Relaxed structures: Hg4S3Se

In Hg4S3Se, a fraction x of the Se atoms was replaced by Te. Every composition used one cell of 16 atoms with 2 of these sites, and the atoms and the lattice relaxed.

Hg4S3Se (Pmn21), relaxed in SOGGA (VASP):
{"group": "Pmn2_1", "cell": {"a": 8.384, "b": 7.259, "c": 6.837}, "sites": [["Hg", "2a", 0, 0.1783, 0.5155], ["Hg", "2a", 0, 0.8381, 0.9992], ["Hg", "4b", 0.2438, 0.3378, 0.0178], ["S", "2a", 0, 0.1709, 0.8882], ["S", "4b", 0.2489, 0.666, 0.8898], ["Se", "2a", 0, 0.8347, 0.3879]]}

Hg4S3Se (Pmn21), relaxed in r2SCAN+D4 (our DFT code):
{"group": "Pmn2_1", "cell": {"a": 8.44, "b": 7.309, "c": 6.897}, "sites": [["Hg", "2a", 0, 0.1782, 0.5154], ["Hg", "2a", 0, 0.8389, 0.9995], ["Hg", "4b", 0.2442, 0.3375, 0.0185], ["S", "2a", 0, 0.1713, 0.8877], ["S", "4b", 0.2487, 0.6659, 0.8896], ["Se", "2a", 0, 0.8348, 0.3874]]}

Hg4S3Se (Pmn21), relaxed in HSE06 (our DFT code):
{"group": "Pmn2_1", "cell": {"a": 8.468, "b": 7.332, "c": 6.905}, "sites": [["Hg", "2a", 0, 0.178, 0.5151], ["Hg", "2a", 0, 0.8378, 0.9999], ["Hg", "4b", 0.2442, 0.3372, 0.0171], ["S", "2a", 0, 0.1706, 0.8886], ["S", "4b", 0.2489, 0.6659, 0.8899], ["Se", "2a", 0, 0.8349, 0.3884]]}

Hg4S3Se (Pmn21), relaxed in HISS+SOC (our DFT code):
{"group": "Pmn2_1", "cell": {"a": 8.374, "b": 7.252, "c": 6.835}, "sites": [["Hg", "2a", 0, 0.1784, 0.5154], ["Hg", "2a", 0, 0.8378, 0.0002], ["Hg", "4b", 0.244, 0.3371, 0.0176], ["S", "2a", 0, 0.1706, 0.888], ["S", "4b", 0.2489, 0.6657, 0.8896], ["Se", "2a", 0, 0.8349, 0.3881]]}

Hg4S3Se (Pmn21), relaxed in optB88-vdW (SIESTA):
{"group": "Pmn2_1", "cell": {"a": 8.544, "b": 7.4, "c": 6.795}, "sites": [["Hg", "2a", 0, 0.1787, 0.511], ["Hg", "2a", 0, 0.8371, 0.9961], ["Hg", "4b", 0.2428, 0.3384, 0.0124], ["S", "2a", 0, 0.1696, 0.8929], ["S", "4b", 0.2488, 0.6664, 0.894], ["Se", "2a", 0, 0.8343, 0.3933]]}

Hg8S6TeSe (Pm), relaxed in SOGGA (VASP):
{"group": "Pm", "cell": {"a": 6.896, "b": 8.435, "c": 7.314, "beta": 90.07}, "sites": [["Hg", "1a", 0.5178, 0, 0.8041], ["Hg", "1a", 0.9793, 0, 0.1614], ["Hg", "1b", 0.0166, 0.5, 0.177], ["Hg", "1b", 0.5059, 0.5, 0.8449], ["Hg", "2c", 0.0208, 0.2439, 0.6624], ["Hg", "2c", 0.5214, 0.2646, 0.3444], ["S", "1a", 0.8874, 0, 0.8236], ["S", "1b", 0.3865, 0.5, 0.1709], ["S", "2c", 0.39, 0.2564, 0.6673], ["S", "2c", 0.8893, 0.252, 0.3363], ["Se", "1b", 0.8909, 0.5, 0.8347], ["Te", "1a", 0.3845, 0, 0.1626]]}

Hg8S6TeSe (Pm), relaxed in r2SCAN+D4 (our DFT code):
{"group": "Pm", "cell": {"a": 6.961, "b": 8.492, "c": 7.366, "beta": 90.09}, "sites": [["Hg", "1a", 0.517, 0, 0.8032], ["Hg", "1a", 0.9789, 0, 0.1605], ["Hg", "1b", 0.0163, 0.5, 0.1763], ["Hg", "1b", 0.5069, 0.5, 0.8473], ["Hg", "2c", 0.0221, 0.244, 0.6626], ["Hg", "2c", 0.5222, 0.2639, 0.3442], ["S", "1a", 0.8865, 0, 0.8227], ["S", "1b", 0.3858, 0.5, 0.172], ["S", "2c", 0.39, 0.2571, 0.6673], ["S", "2c", 0.8891, 0.252, 0.3365], ["Se", "1b", 0.8904, 0.5, 0.8345], ["Te", "1a", 0.3835, 0, 0.1622]]}

Hg8S6TeSe (Pm), relaxed in HSE06 (our DFT code):
{"group": "Pm", "cell": {"a": 6.963, "b": 8.537, "c": 7.382, "beta": 90.03}, "sites": [["Hg", "1a", 0.5177, 0, 0.8056], ["Hg", "1a", 0.9816, 0, 0.1616], ["Hg", "1b", 0.0167, 0.5, 0.1769], ["Hg", "1b", 0.5052, 0.5, 0.8442], ["Hg", "2c", 0.02, 0.2447, 0.6625], ["Hg", "2c", 0.5202, 0.2642, 0.3437], ["S", "1a", 0.8881, 0, 0.8233], ["S", "1b", 0.3873, 0.5, 0.1711], ["S", "2c", 0.3902, 0.2558, 0.6676], ["S", "2c", 0.8893, 0.252, 0.3358], ["Se", "1b", 0.8907, 0.5, 0.8348], ["Te", "1a", 0.3855, 0, 0.1634]]}

Hg8S6TeSe (Pm), relaxed in HISS+SOC (our DFT code):
{"group": "Pm", "cell": {"a": 6.895, "b": 8.442, "c": 7.301, "beta": 90.06}, "sites": [["Hg", "1a", 0.518, 0, 0.805], ["Hg", "1a", 0.9823, 0, 0.1617], ["Hg", "1b", 0.0171, 0.5, 0.1773], ["Hg", "1b", 0.5054, 0.5, 0.8441], ["Hg", "2c", 0.0203, 0.2445, 0.6625], ["Hg", "2c", 0.5206, 0.2645, 0.3439], ["S", "1a", 0.8877, 0, 0.8233], ["S", "1b", 0.3868, 0.5, 0.171], ["S", "2c", 0.3897, 0.2559, 0.6675], ["S", "2c", 0.8888, 0.252, 0.3358], ["Se", "1b", 0.8903, 0.5, 0.8349], ["Te", "1a", 0.3854, 0, 0.1633]]}

Hg8S6TeSe (Pm), relaxed in optB88-vdW (SIESTA):
{"group": "Pm", "cell": {"a": 6.861, "b": 8.581, "c": 7.45, "beta": 90.1}, "sites": [["Hg", "1a", 0.5137, 0, 0.8015], ["Hg", "1a", 0.9784, 0, 0.1615], ["Hg", "1b", 0.0123, 0.5, 0.1787], ["Hg", "1b", 0.5024, 0.5, 0.8439], ["Hg", "2c", 0.0152, 0.2437, 0.6623], ["Hg", "2c", 0.5171, 0.2666, 0.3454], ["S", "1a", 0.8915, 0, 0.8248], ["S", "1b", 0.3903, 0.5, 0.1696], ["S", "2c", 0.3932, 0.2566, 0.6672], ["S", "2c", 0.8932, 0.2513, 0.3361], ["Se", "1b", 0.8947, 0.5, 0.8357], ["Te", "1a", 0.3912, 0, 0.1623]]}

Hg4S3Te (Pmn21), relaxed in SOGGA (VASP):
{"group": "Pmn2_1", "cell": {"a": 8.495, "b": 7.363, "c": 6.954}, "sites": [["Hg", "2a", 0, 0.1928, 0.5189], ["Hg", "2a", 0, 0.8462, 0.9843], ["Hg", "4b", 0.2361, 0.3444, 0.0251], ["S", "2a", 0, 0.1779, 0.8861], ["S", "4b", 0.2469, 0.6654, 0.89], ["Te", "2a", 0, 0.8362, 0.3866]]}

Hg4S3Te (Pmn21), relaxed in r2SCAN+D4 (our DFT code):
{"group": "Pmn2_1", "cell": {"a": 8.552, "b": 7.417, "c": 7.025}, "sites": [["Hg", "2a", 0, 0.193, 0.5183], ["Hg", "2a", 0, 0.8483, 0.9839], ["Hg", "4b", 0.2367, 0.3439, 0.0266], ["S", "2a", 0, 0.1792, 0.8851], ["S", "4b", 0.2465, 0.6651, 0.89], ["Te", "2a", 0, 0.8365, 0.3854]]}

Hg4S3Te (Pmn21), relaxed in HSE06 (our DFT code):
{"group": "Pmn2_1", "cell": {"a": 8.601, "b": 7.434, "c": 7.023}, "sites": [["Hg", "2a", 0, 0.1923, 0.5192], ["Hg", "2a", 0, 0.8451, 0.9858], ["Hg", "4b", 0.2368, 0.3438, 0.0236], ["S", "2a", 0, 0.1776, 0.8871], ["S", "4b", 0.2473, 0.6657, 0.8898], ["Te", "2a", 0, 0.8362, 0.3873]]}

Hg4S3Te (Pmn21), relaxed in HISS+SOC (our DFT code):
{"group": "Pmn2_1", "cell": {"a": 8.505, "b": 7.353, "c": 6.955}, "sites": [["Hg", "2a", 0, 0.193, 0.5195], ["Hg", "2a", 0, 0.845, 0.9863], ["Hg", "4b", 0.2364, 0.3438, 0.0239], ["S", "2a", 0, 0.1775, 0.8865], ["S", "4b", 0.2473, 0.6655, 0.8893], ["Te", "2a", 0, 0.8364, 0.3871]]}

Hg4S3Te (Pmn21), relaxed in optB88-vdW (SIESTA):
{"group": "Pmn2_1", "cell": {"a": 8.632, "b": 7.492, "c": 6.932}, "sites": [["Hg", "2a", 0, 0.1968, 0.5147], ["Hg", "2a", 0, 0.8454, 0.9832], ["Hg", "4b", 0.2344, 0.3444, 0.0208], ["S", "2a", 0, 0.1761, 0.8889], ["S", "4b", 0.2463, 0.6649, 0.8928], ["Te", "2a", 0, 0.8376, 0.392]]}
